Relaxed structures: In3NP2

In In3NP2, one N atom in 4 was replaced by Si or S. All runs used one cell of 24 atoms, in which the atoms and the lattice relaxed.

In3NP2 (P3m1), relaxed in r2SCAN+D3(BJ)-ATM (our DFT code):
{"group": "P3m1", "cell": {"a": 3.95, "c": 9.752}, "sites": [["In", "1a", 0, 0, 0.0285], ["In", "1b", "1/3", "2/3", 0.6684], ["In", "1c", "2/3", "1/3", 0.3075], ["N", "1a", 0, 0, 0.2506], ["P", "1b", "1/3", "2/3", 0.927], ["P", "1c", "2/3", "1/3", 0.5679]]}

In3NP2 (P3m1), relaxed in rev-vdW-DF2 (CP2K):
{"group": "P3m1", "cell": {"a": 3.998, "c": 9.901}, "sites": [["In", "1a", 0, 0, 0.0289], ["In", "1b", "1/3", "2/3", 0.6686], ["In", "1c", "2/3", "1/3", 0.3071], ["N", "1a", 0, 0, 0.2506], ["P", "1b", "1/3", "2/3", 0.9267], ["P", "1c", "2/3", "1/3", 0.5681]]}

Si substituting for N in In3NP2 (P3m1), 1 in 4, relaxed in r2SCAN (our DFT code):
{"group": "P3m1", "cell": {"a": 8.042, "c": 9.912}, "sites": [["In", "1a", 0, 0, 0.0031], ["In", "1b", "1/3", "2/3", 0.6925], ["In", "1c", "2/3", "1/3", 0.3134], ["In", "3d", 0.0024, 0.5012, 0.968], ["In", "3d", 0.1674, 0.3348, 0.3384], ["In", "3d", 0.3622, 0.1811, 0.688], ["N", "3d", 0.5016, 0.0032, 0.7491], ["P", "1b", "1/3", "2/3", 0.4368], ["P", "1c", "2/3", "1/3", 0.0598], ["P", "3d", 0.1712, 0.3425, 0.0806], ["P", "3d", 0.3433, 0.1717, 0.4252], ["Si", "1a", 0, 0, 0.7466]]}

Si substituting for N in In3NP2 (P3m1), 1 in 4, relaxed in PBEsol (our DFT code):
{"group": "P3m1", "cell": {"a": 7.993, "c": 9.885}, "sites": [["In", "1a", 0, 0, 0.0012], ["In", "1b", "1/3", "2/3", 0.6929], ["In", "1c", "2/3", "1/3", 0.3117], ["In", "3d", 0.0032, 0.5016, 0.9678], ["In", "3d", 0.1673, 0.3347, 0.3384], ["In", "3d", 0.3629, 0.1815, 0.688], ["N", "3d", 0.5012, 0.0023, 0.7489], ["P", "1b", "1/3", "2/3", 0.4373], ["P", "1c", "2/3", "1/3", 0.0592], ["P", "3d", 0.1712, 0.3424, 0.0816], ["P", "3d", 0.3444, 0.1722, 0.4259], ["Si", "1a", 0, 0, 0.7458]]}

Si substituting for N in In3NP2 (P3m1), 1 in 4, relaxed in r2SCAN+D3(BJ)-ATM (our DFT code):
{"group": "P3m1", "cell": {"a": 8.015, "c": 9.873}, "sites": [["In", "1a", 0, 0, 0.0033], ["In", "1b", "1/3", "2/3", 0.6928], ["In", "1c", "2/3", "1/3", 0.3132], ["In", "3d", 0.0026, 0.5013, 0.9681], ["In", "3d", 0.1674, 0.3348, 0.3385], ["In", "3d", 0.3623, 0.1812, 0.6881], ["N", "3d", 0.5014, 0.0027, 0.7487], ["P", "1b", "1/3", "2/3", 0.4369], ["P", "1c", "2/3", "1/3", 0.0595], ["P", "3d", 0.1712, 0.3425, 0.0807], ["P", "3d", 0.3433, 0.1717, 0.4253], ["Si", "1a", 0, 0, 0.7462]]}

Si substituting for N in In3NP2 (P3m1), 1 in 4, relaxed in rev-vdW-DF2 (CP2K):
{"group": "P3m1", "cell": {"a": 8.104, "c": 10.034}, "sites": [["In", "1a", 0, 0, 0.0007], ["In", "1b", "1/3", "2/3", 0.6927], ["In", "1c", "2/3", "1/3", 0.3114], ["In", "3d", 0.0033, 0.5016, 0.9682], ["In", "3d", 0.1673, 0.3346, 0.3385], ["In", "3d", 0.3621, 0.181, 0.6876], ["N", "3d", 0.5011, 0.0022, 0.7492], ["P", "1b", "1/3", "2/3", 0.4371], ["P", "1c", "2/3", "1/3", 0.0593], ["P", "3d", 0.1711, 0.3423, 0.0817], ["P", "3d", 0.3447, 0.1724, 0.4256], ["Si", "1a", 0, 0, 0.7464]]}

S substituting for N in In3NP2 (P3m1), 1 in 4, relaxed in r2SCAN (our DFT code):
{"group": "P3m1", "cell": {"a": 8.094, "c": 9.816}, "sites": [["In", "1a", 0, 0, 0.0061], ["In", "1b", "1/3", "2/3", 0.6993], ["In", "1c", "2/3", "1/3", 0.3237], ["In", "3d", 0.1691, 0.3382, 0.3365], ["In", "3d", 0.3796, 0.1898, 0.6838], ["In", "3d", 0.5006, 0.0013, 0.9707], ["N", "3d", 0.5045, 0.0089, 0.7492], ["P", "1b", "1/3", "2/3", 0.4369], ["P", "1c", "2/3", "1/3", 0.0671], ["P", "3d", 0.1709, 0.3418, 0.0754], ["P", "3d", 0.3364, 0.1682, 0.4248], ["S", "1a", 0, 0, 0.746]]}

S substituting for N in In3NP2 (P3m1), 1 in 4, relaxed in PBEsol (our DFT code):
{"group": "P3m1", "cell": {"a": 8.053, "c": 9.777}, "sites": [["In", "1a", 0, 0, 0.0056], ["In", "1b", "1/3", "2/3", 0.6995], ["In", "1c", "2/3", "1/3", 0.324], ["In", "3d", 0.1692, 0.3383, 0.3362], ["In", "3d", 0.3792, 0.1896, 0.684], ["In", "3d", 0.5006, 0.0013, 0.9707], ["N", "3d", 0.5034, 0.0069, 0.7489], ["P", "1b", "1/3", "2/3", 0.4372], ["P", "1c", "2/3", "1/3", 0.0673], ["P", "3d", 0.1711, 0.3421, 0.0756], ["P", "3d", 0.3362, 0.1681, 0.425], ["S", "1a", 0, 0, 0.7454]]}

S substituting for N in In3NP2 (P3m1), 1 in 4, relaxed in r2SCAN+D3(BJ)-ATM (our DFT code):
{"group": "P3m1", "cell": {"a": 8.064, "c": 9.785}, "sites": [["In", "1a", 0, 0, 0.0061], ["In", "1b", "1/3", "2/3", 0.6996], ["In", "1c", "2/3", "1/3", 0.3235], ["In", "3d", 0.1692, 0.3383, 0.3365], ["In", "3d", 0.3794, 0.1897, 0.6838], ["In", "3d", 0.5005, 0.001, 0.9706], ["N", "3d", 0.5039, 0.0078, 0.7489], ["P", "1b", "1/3", "2/3", 0.4374], ["P", "1c", "2/3", "1/3", 0.0669], ["P", "3d", 0.1709, 0.3419, 0.0756], ["P", "3d", 0.3363, 0.1682, 0.4249], ["S", "1a", 0, 0, 0.7457]]}

S substituting for N in In3NP2 (P3m1), 1 in 4, relaxed in rev-vdW-DF2 (CP2K):
{"group": "P3m1", "cell": {"a": 8.166, "c": 9.913}, "sites": [["In", "1a", 0, 0, 0.0058], ["In", "1b", "1/3", "2/3", 0.6983], ["In", "1c", "2/3", "1/3", 0.3244], ["In", "3d", 0.1691, 0.3381, 0.336], ["In", "3d", 0.3777, 0.1889, 0.6841], ["In", "3d", 0.5009, 0.0018, 0.9713], ["N", "3d", 0.5035, 0.0069, 0.7492], ["P", "1b", "1/3", "2/3", 0.436], ["P", "1c", "2/3", "1/3", 0.0678], ["P", "3d", 0.171, 0.342, 0.0753], ["P", "3d", 0.3361, 0.168, 0.4248], ["S", "1a", 0, 0, 0.7458]]}
